ZrV3N4 (Cmmm)

ZrV3N4 was modelled from ZrTi3N4 (Cmmm; itself made from TiN by substitution) by replacing Ti by V.

Method
Our DFT code relaxed the cell in PBE, with our DFT code's soft PAW datasets, plane waves to 420 eV, Gaussian smearing of 0.1 eV. That geometry also served for PBEsol (VASP). A copy was also relaxed with the machine-learned potential PET-OMat-S.

Computing times, on virtual CPUs of a shared Intel Xeon (Granite Rapids) server
Method | k-points | One run
PBE (our DFT code) | 7×7×11 | 3.1 min on 1 CPU
PBEsol (VASP) | 7×7×11 | not given
PET-OMat-S | n/a | under 1 s on 1 CPU
One run is the wall time to compute the 8-atom cell from scratch, at fixed geometry with those k-points, plus any analysis of its bands, orbitals and charges, which differs between methods.

A machine-learned potential finds that this structure, once disturbed, distorts and gains at least 15 meV per atom. The density of states is a broadened average over interpolated bands, and can be 20% or more from the value at the Fermi level itself. Bulk ZrV3N4 was computed with parallel spins. At its relaxed geometry under PBE, the lower of two antiparallel starts ends about 20 meV per magnetic atom lower, so the moment, gap and stability given are not the ground state's.

Structure
The crystal is orthorhombic (Cmmm). Its primitive cell in fractional coordinates:
a, b, c = 5.223, 5.223, 3.023 Å; α, β, γ = 90°, 90°, 109.92°
N 0.758 0.242 0
N 0.2344 0.2344 0.5
N 0.7656 0.7656 0.5
N 0.242 0.758 0
V 0 0 0
V 0.5 0 0.5
V 0 0.5 0.5
Zr 0.5 0.5 0

Properties
Property | Method and value
Formation energy (eV/atom) | PET-OMat-S gives −1.155
Spin moment per atom (μB) | PBEsol gives 0.13
Volume per atom (Å³) | PET-OMat-S gives 9.66
Bulk modulus (GPa) | PET-OMat-S gives 266
Density of states at E_F (states/eV per atom) | PBEsol gives 0.71

The hybrid HSE03 in our DFT code has no result, as its electronic state failed the program's own checks.

Stability
At 0 K, PET-OMat-S finds it unstable, with imaginary vibration at the zone centre (down to 172i cm⁻¹).